Relaxed structures: Cr3SiO8

In Cr3SiO8, every Si atom was replaced by Ge or Sn. Each began in the structure of Cr3SiO8, and the atoms and the lattice relaxed within its symmetry.

Cr3GeO8 (Pmmm), held on the lattice of Cr3SiO8, spin-polarized, relaxed in PBE (Quantum ESPRESSO):
{"group": "Pmmm", "cell": {"a": 2.85, "b": 6.231, "c": 6.264}, "sites": [["Cr", "1c", 0, 0, 0.5], ["Cr", "1e", 0, 0.5, 0], ["Cr", "1h", 0.5, 0.5, 0.5], ["Ge", "1b", 0.5, 0, 0], ["O", "2o", 0.5, 0.304, 0], ["O", "2p", 0.5, 0.1969, 0.5], ["O", "2q", 0, 0, 0.1952], ["O", "2r", 0, 0.5, 0.3023]]}
